Relaxed structures: SnTe

In SnTe, every Sn atom was replaced by Ge or Pb. Each began in the structure of SnTe, and the atoms and the lattice relaxed within its symmetry.

GeTe (P63/mmc), unstable to distortion according to a learned potential, relaxed in r2SCAN (VASP):
{"group": "P6_3/mmc", "cell": {"a": 5.052, "c": 6.05}, "sites": [["Ge", "2d", "1/3", "2/3", 0.75], ["Te", "2c", "1/3", "2/3", 0.25]]}

GeTe (P63/mmc), unstable to distortion according to a learned potential, relaxed in PBEsol (GPAW):
{"group": "P6_3/mmc", "cell": {"a": 4.999, "c": 5.975}, "sites": [["Ge", "2d", "1/3", "2/3", 0.75], ["Te", "2c", "1/3", "2/3", 0.25]]}

GeTe (P63/mmc), held on the lattice of SnTe, relaxed in r2SCAN (VASP):
{"group": "P6_3/mmc", "cell": {"a": 5.399, "c": 6.42}, "sites": [["Ge", "2d", "1/3", "2/3", 0.75], ["Te", "2c", "1/3", "2/3", 0.25]]}

GeTe (P63/mmc), held on the lattice of SnTe, relaxed in PBEsol (GPAW):
{"group": "P6_3/mmc", "cell": {"a": 5.329, "c": 6.334}, "sites": [["Ge", "2d", "1/3", "2/3", 0.75], ["Te", "2c", "1/3", "2/3", 0.25]]}
